Computed properties of Fe2PtMn (I4/mmm)

Fe2PtMn was built from Fe2PtPd (I4/mmm; itself made from FePd by substitution) by replacing Pd by Mn.

VASP relaxed the cell in PBEsol, with PBE PAW potentials (Mn_pv, Fe, Pt), a 500 eV cutoff, Gaussian smearing of 0.1 eV.

Computing times, on virtual CPUs of a shared server
Method | k-points | One run
PBEsol (VASP) | 13×13×13 | 3.8 min on 2 CPUs
One run is the wall time to compute the 4-atom cell from scratch, at fixed geometry with those k-points, plus any analysis of its bands, orbitals and charges, which differs between methods.

The density of states is a broadened average over interpolated bands, and can be 20% or more from the value at the Fermi level itself. The formation energy's elemental references include antiferromagnetic fcc Mn. The Fermi velocity is from interpolated bands, which at times puts it 10 to 20% too low. Bulk Fe2PtMn was computed with parallel spins. At its relaxed geometry under PBEsol, the lower of two antiparallel starts ends about 75 meV per magnetic atom lower, so the moment, gap and stability given are not the ground state's.

The crystal is tetragonal, I4/mmm (No. 139), with a = 3.584 Å, c = 7.955 Å. Its sites are Fe 4d (0, 1/2, 1/4); Mn 2b (0, 0, 1/2); Pt 2a (0, 0, 0).

Property | PBEsol
Formation energy (eV/atom) | 0.014
Spin moment per atom (μB) | 2.16
Volume per atom (Å³) | 12.77
Density of states at E_F (states/eV per atom) | 0.88
Mean Fermi velocity (10⁵ m/s) | 3.5

It has no band gap in PBEsol, and the states at the Fermi level are mainly Fe d and Mn d. Local-orbital PBE in the program CP2K disagrees on the formation energy, giving −0.109 eV/atom. The machine-learned potential SevenNet-0 has no result, as it relaxes the crystal to another structure.